Relaxed structures: NaYBi6

Hydrostatic pressure was applied to NaYBi6. The atoms and the lattice relaxed at each pressure.

NaYBi6 (P4/mmm), at 1.5 GPa, relaxed in PBEsol (VASP):
{"group": "P4/mmm", "cell": {"a": 4.778, "c": 9.909}, "sites": [["Bi", "1c", 0.5, 0.5, 0], ["Bi", "1d", 0.5, 0.5, 0.5], ["Bi", "4i", 0, 0.5, 0.2492], ["Na", "1b", 0, 0, 0.5], ["Y", "1a", 0, 0, 0]]}

NaYBi6 (P4/mmm), at 3 GPa, relaxed in PBEsol (VASP):
{"group": "P4/mmm", "cell": {"a": 4.738, "c": 9.839}, "sites": [["Bi", "1c", 0.5, 0.5, 0], ["Bi", "1d", 0.5, 0.5, 0.5], ["Bi", "4i", 0, 0.5, 0.2499], ["Na", "1b", 0, 0, 0.5], ["Y", "1a", 0, 0, 0]]}

NaYBi6 (P4/mmm), at 4.5 GPa, relaxed in PBEsol (VASP):
{"group": "P4/mmm", "cell": {"a": 4.702, "c": 9.777}, "sites": [["Bi", "1c", 0.5, 0.5, 0], ["Bi", "1d", 0.5, 0.5, 0.5], ["Bi", "4i", 0, 0.5, 0.2504], ["Na", "1b", 0, 0, 0.5], ["Y", "1a", 0, 0, 0]]}

NaYBi6 (P4/mmm), at 6 GPa, relaxed in PBEsol (VASP):
{"group": "P4/mmm", "cell": {"a": 4.67, "c": 9.713}, "sites": [["Bi", "1c", 0.5, 0.5, 0], ["Bi", "1d", 0.5, 0.5, 0.5], ["Bi", "4i", 0, 0.5, 0.2509], ["Na", "1b", 0, 0, 0.5], ["Y", "1a", 0, 0, 0]]}
